Relaxed structures: CaV2O5

In CaV2O5, one V atom in 8 was replaced by Se or Ir. All runs used one cell of 32 atoms, in which the atoms and the lattice relaxed.

Se substituting for V in CaV2O5 (Pmmn), 1 in 8, spin-polarized, relaxed in PBEsol:
32
Lattice="-3.6015 -0.0368 -4.8662 3.6015 -0.0368 -4.8662 0 -11.4232 -0.0836" pbc="T T T"
O -0.057 -5.818 -7.605
O 0.012 -9.449 -7.24
O -1.801 -11.474 -7.135
O 1.801 -11.368 -7.094
O -0.119 -2.101 -7.099
V -0.016 -4.074 -6.872
V -0.011 -7.519 -6.834
Ca -0.035 -11.396 -5.609
O -0.04 -4.386 -5.255
O 0.006 -7.216 -5.21
O -1.801 -9.965 -4.688
O 1.801 -9.991 -4.645
O 1.801 -1.382 -4.624
O -1.801 -1.329 -4.391
Ca -1.801 -5.77 -4.184
Ca 1.801 -5.762 -4.249
V -1.801 -9.61 -3.065
V 1.801 -9.699 -3.02
V 1.801 -1.769 -3.002
O 0.057 -5.781 -2.739
O -1.801 -3.92 -2.666
O 1.801 -3.745 -2.747
Se -1.801 -1.665 -2.747
O 1.801 -7.787 -2.611
O -1.801 -7.718 -2.641
O -0.012 -9.412 -2.373
O 0.119 -2.064 -2.233
V 0.011 -7.482 -1.967
V 0.016 -4.037 -2.005
Ca 0.035 -11.359 -0.743
O 0.04 -4.349 -0.389
O -0.006 -7.179 -0.344

Ir substituting for V in CaV2O5 (Pmmn), 1 in 8, spin-polarized, relaxed in PBEsol:
32
Lattice="-3.6291 -0.0394 -4.6514 3.6291 -0.0394 -4.6514 0 -11.4165 -0.0895" pbc="T T T"
O -0.006 -5.776 -7.206
O -0.001 -9.407 -7.016
Ir 1.815 -1.777 -6.954
O -0.144 -2.085 -6.878
O -1.815 -0.078 -6.939
O 1.815 -11.264 -6.81
V -0.011 -7.506 -6.518
V -0.03 -4.021 -6.537
Ca -0.172 -0.181 -5.248
O -0.029 -7.228 -4.891
O -0.048 -4.319 -4.916
O 1.815 -1.685 -4.753
O 1.815 -9.906 -4.581
O -1.815 -9.939 -4.504
O -1.815 -1.383 -4.234
Ca -1.815 -5.728 -4.006
Ca 1.815 -5.749 -4.038
V 1.815 -9.651 -2.973
V 1.815 -1.811 -3.047
V -1.815 -9.647 -2.875
O 0.006 -5.737 -2.555
O 1.815 -3.752 -2.605
O 1.815 -7.728 -2.507
O -1.815 -3.76 -2.455
O 0.001 -9.368 -2.365
O -1.815 -7.725 -2.44
O 0.144 -2.045 -2.226
V 0.011 -7.466 -1.867
V 0.03 -3.981 -1.886
Ca 0.172 -0.142 -0.596
O 0.048 -4.279 -0.265
O 0.029 -7.189 -0.24
